Nb5C2N3 (P-6m2)

The starting structure is that of NbN (P-6m2), with 2/5 of the N replaced by C in one ordered arrangement.

How was it computed?
PBEsol: plane-wave DFT (our DFT code), gave the structure
MACE-MPA-0: machine-learned potential, relaxed for itself
LDA: plane-wave DFT (Quantum ESPRESSO), relaxed for itself

Computing times, on virtual CPUs of a shared Intel Xeon (Granite Rapids) server
Method | k-points | One run
PBEsol (our DFT code) | 13×13×2 | 59 s on 1 CPU
LDA (Quantum ESPRESSO) | 13×13×2 | not given
r2SCAN (our DFT code) | 13×13×2 | 36 s on 1 CPU
HSE03 (VASP) | 7×7×1 | not given
MACE-MPA-0 | n/a | under 1 s on 1 CPU
One run is the wall time to compute the 10-atom cell from scratch, at fixed geometry with those k-points, plus any analysis of its bands, orbitals and charges, which differs between methods.

The density of states is a broadened average over interpolated bands, and can be 20% or more from the value at the Fermi level itself. The formation energy's elemental references include diamond-cubic C.

Where are the atoms?
data_Nb5C2N3
_symmetry_space_group_name_H-M 'P-6m2'
_symmetry_Int_Tables_number 187
_cell_length_a 2.972
_cell_length_b 2.972
_cell_length_c 14.251
_cell_angle_alpha 90
_cell_angle_beta 90
_cell_angle_gamma 120
loop_
_atom_site_label
_atom_site_fract_x
_atom_site_fract_y
_atom_site_fract_z
C1 0.6667 0.3333 0.1026
N1 0.6667 0.3333 0.3034
N2 0.6667 0.3333 0.5
Nb1 0 0 0.1997
Nb2 0 0 0
Nb3 0 0 0.4002

What does the calculation predict?
Property | Method and value
Formation energy (eV/atom) | PBEsol gives −0.900, MACE-MPA-0 gives −0.689, LDA gives −1.046
Bulk modulus (GPa) | PBEsol gives 314, MACE-MPA-0 gives 352
Density of states within 0.4 eV of E_F (states/eV per atom) | PBEsol gives 0.42, LDA gives 0.41
Shear modulus (GPa) | PBEsol gives 183, MACE-MPA-0 gives 120

What is known of its stability?
At 0 K, PBEsol finds no imaginary vibration at the zone centre.